Relaxed structures: TiMo2Al8

One point defect at a time was put into TiMo2Al8: Al vacancy (site 3 of 8); Al vacancy (site 8 of 8); Mo vacancy (next to 11 Al and 1 Ti). The perfect cell has 33 atoms. Its lattice was held, and the atoms relaxed.

A neutral Al vacancy (site 3 of 8) in TiMo2Al8 (Cm), 33-atom cell, relaxed in r2SCAN:
32
Lattice="4.6203 -5.5652 -0.0419 -4.6203 -5.5652 0.0419 1.997 0 -9.7312" pbc="T T T"
Al -0.654 -7.416 -8.859
Al 3.911 -5.565 -8.925
Al -0.654 -3.715 -8.859
Al 1.303 -9.289 -7.989
Al 1.332 -5.565 -7.992
Al 1.303 -1.841 -7.989
Al 3.216 -7.428 -7.096
Al 3.216 -3.703 -7.096
Al -1.403 -5.565 -7.038
Ti 5.083 -5.565 -6.344
Ti 0.51 -7.433 -6.207
Ti 0.51 -3.698 -6.207
Al 2.304 -9.327 -5.272
Al 2.348 -5.565 -5.293
Al 2.304 -1.804 -5.272
Al -0.374 -9.313 -4.403
Al -0.374 -1.818 -4.403
Al -0.367 -5.565 -4.345
Mo 1.473 -7.425 -3.509
Mo 1.473 -3.705 -3.509
Mo -3.108 -5.565 -3.299
Al 3.359 -5.565 -2.7
Al -1.164 -7.405 -2.625
Al -1.164 -3.725 -2.625
Al 0.725 -9.241 -1.766
Al 0.725 -1.889 -1.766
Al 2.628 -7.388 -0.938
Al -1.845 -5.565 -0.872
Al 2.628 -3.742 -0.938
Mo 4.615 -5.565 -0.1
Mo -0.007 -7.46 -0.003
Mo -0.007 -3.67 -0.003

A neutral Al vacancy (site 3 of 8) in TiMo2Al8 (Cm), 33-atom cell, relaxed in PBEsol:
32
Lattice="4.6178 -5.5458 -0.0386 -4.6178 -5.5458 0.0386 1.9891 0 -9.7258" pbc="T T T"
Al -0.662 -7.389 -8.857
Al 3.896 -5.546 -8.925
Al -0.662 -3.703 -8.857
Al 1.292 -9.256 -7.988
Al 1.315 -5.546 -7.987
Al 1.292 -1.836 -7.988
Al 3.211 -7.4 -7.094
Al 3.211 -3.691 -7.094
Al -1.403 -5.546 -7.028
Ti 5.083 -5.546 -6.331
Ti 0.505 -7.409 -6.213
Ti 0.505 -3.683 -6.213
Al 2.294 -9.287 -5.262
Al 2.324 -5.546 -5.285
Al 2.294 -1.804 -5.262
Al -0.369 -9.275 -4.4
Al -0.369 -1.817 -4.4
Al -0.345 -5.546 -4.346
Mo 1.474 -7.396 -3.494
Mo 1.474 -3.696 -3.494
Mo -3.113 -5.546 -3.31
Al 3.351 -5.546 -2.697
Al -1.16 -7.373 -2.622
Al -1.16 -3.719 -2.622
Al 0.725 -9.212 -1.764
Al 0.725 -1.88 -1.764
Al 2.621 -7.359 -0.94
Al -1.842 -5.546 -0.873
Al 2.621 -3.733 -0.94
Mo 4.611 -5.546 -0.096
Mo -0.008 -7.429 -0.005
Mo -0.008 -3.662 -0.005

A neutral Al vacancy (site 8 of 8) in TiMo2Al8 (Cm), 33-atom cell, relaxed in r2SCAN:
32
Lattice="4.6203 -5.5652 -0.0419 -4.6203 -5.5652 0.0419 1.997 0 -9.7312" pbc="T T T"
Al 3.976 -5.565 -8.901
Al -0.656 -7.421 -8.837
Al -0.656 -3.709 -8.837
Al 1.303 -9.245 -7.959
Al 1.303 -1.885 -7.959
Al 1.342 -5.565 -7.934
Al 3.223 -7.429 -7.069
Al -1.432 -5.565 -7.069
Al 3.223 -3.702 -7.069
Ti 5.09 -5.565 -6.32
Ti 0.487 -7.395 -6.16
Ti 0.487 -3.735 -6.16
Al 2.29 -9.324 -5.298
Al 2.348 -5.565 -5.255
Al 2.29 -1.806 -5.298
Al -0.391 -9.272 -4.391
Al -0.391 -1.858 -4.391
Mo 1.497 -7.482 -3.425
Mo 1.497 -3.649 -3.425
Mo -3.236 -5.565 -3.326
Al -1.176 -7.292 -2.784
Al -1.176 -3.838 -2.784
Al 3.388 -5.565 -2.69
Al 0.706 -9.276 -1.751
Al 0.751 -5.565 -1.822
Al 0.706 -1.854 -1.751
Al 2.697 -7.474 -0.953
Al 2.697 -3.656 -0.953
Al -1.924 -5.565 -0.883
Mo 0.015 -7.405 -0.043
Mo -4.606 -5.565 0.035
Mo 0.015 -3.725 -0.043

A neutral Al vacancy (site 8 of 8) in TiMo2Al8 (Cm), 33-atom cell, relaxed in PBEsol:
32
Lattice="4.6178 -5.5458 -0.0386 -4.6178 -5.5458 0.0386 1.9891 0 -9.7258" pbc="T T T"
Al 3.968 -5.546 -8.898
Al -0.661 -7.396 -8.833
Al -0.661 -3.695 -8.833
Al 1.297 -9.212 -7.955
Al 1.297 -1.879 -7.955
Al 1.328 -5.546 -7.929
Al 3.219 -7.399 -7.06
Al -1.425 -5.546 -7.063
Al 3.219 -3.693 -7.06
Ti 5.089 -5.546 -6.312
Ti 0.487 -7.377 -6.154
Ti 0.487 -3.715 -6.154
Al 2.287 -9.302 -5.288
Al 2.287 -1.79 -5.288
Al 2.314 -5.546 -5.242
Al -0.388 -9.246 -4.392
Al -0.388 -1.845 -4.392
Mo 1.493 -7.461 -3.427
Mo 1.493 -3.631 -3.427
Mo -3.242 -5.546 -3.326
Al -1.174 -7.256 -2.796
Al -1.174 -3.835 -2.796
Al 3.38 -5.546 -2.687
Al 0.748 -5.546 -1.824
Al 0.703 -9.242 -1.746
Al 0.703 -1.849 -1.746
Al 2.695 -7.451 -0.954
Al 2.695 -3.64 -0.954
Al -1.925 -5.546 -0.883
Mo 0.014 -7.376 -0.042
Mo -4.604 -5.546 0.035
Mo 0.014 -3.716 -0.042

A neutral Mo vacancy (next to 11 Al and 1 Ti) in TiMo2Al8 (Cm), 33-atom cell, relaxed in r2SCAN:
32
Lattice="4.6203 -5.5652 -0.0419 -4.6203 -5.5652 0.0419 1.997 0 -9.7312" pbc="T T T"
Al 3.945 -5.565 -8.887
Al -0.683 -7.401 -8.834
Al -0.683 -3.729 -8.834
Al 1.307 -9.262 -7.974
Al 1.33 -5.565 -7.979
Al 1.307 -1.868 -7.974
Al 3.194 -7.441 -7.107
Al 3.194 -3.69 -7.107
Al -1.452 -5.565 -6.967
Ti 5.061 -5.565 -6.356
Ti 0.476 -7.4 -6.258
Ti 0.476 -3.73 -6.258
Al 2.272 -9.255 -5.286
Al 2.36 -5.565 -5.265
Al 2.272 -1.876 -5.286
Al -0.405 -9.256 -4.441
Al -0.26 -5.565 -4.414
Al -0.405 -1.874 -4.441
Mo 1.497 -7.404 -3.332
Mo 1.497 -3.727 -3.332
Al 3.378 -5.565 -2.678
Al -1.169 -7.455 -2.646
Al -1.169 -3.675 -2.646
Al 0.775 -9.406 -1.881
Al 0.775 -1.724 -1.881
Al 0.694 -5.565 -1.745
Al 2.69 -7.43 -0.899
Al 2.69 -3.7 -0.899
Al -1.901 -5.565 -0.834
Mo 0.004 -7.446 -0.071
Mo 4.626 -5.565 -0.09
Mo 0.004 -3.685 -0.071

A neutral Mo vacancy (next to 11 Al and 1 Ti) in TiMo2Al8 (Cm), 33-atom cell, relaxed in PBEsol:
32
Lattice="4.6178 -5.5458 -0.0386 -4.6178 -5.5458 0.0386 1.9891 0 -9.7258" pbc="T T T"
Al 3.933 -5.546 -8.88
Al -0.692 -7.376 -8.83
Al -0.692 -3.715 -8.83
Al 1.298 -9.233 -7.974
Al 1.321 -5.546 -7.979
Al 1.298 -1.859 -7.974
Al 3.186 -7.419 -7.096
Al 3.186 -3.673 -7.096
Al -1.452 -5.546 -6.961
Ti 5.055 -5.546 -6.358
Ti 0.477 -7.379 -6.262
Ti 0.477 -3.713 -6.262
Al 2.259 -9.229 -5.27
Al 2.349 -5.546 -5.266
Al 2.259 -1.862 -5.27
Al -0.397 -9.229 -4.442
Al -0.246 -5.546 -4.417
Al -0.397 -1.863 -4.442
Mo 1.491 -7.378 -3.325
Mo 1.491 -3.714 -3.325
Al 3.362 -5.546 -2.672
Al -1.167 -7.431 -2.644
Al -1.167 -3.661 -2.644
Al 0.777 -9.385 -1.888
Al 0.777 -1.707 -1.888
Al 0.695 -5.546 -1.735
Al 2.685 -7.407 -0.895
Al 2.685 -3.685 -0.895
Al -1.897 -5.546 -0.829
Mo 0.001 -7.427 -0.072
Mo 4.621 -5.546 -0.09
Mo 0.001 -3.665 -0.072
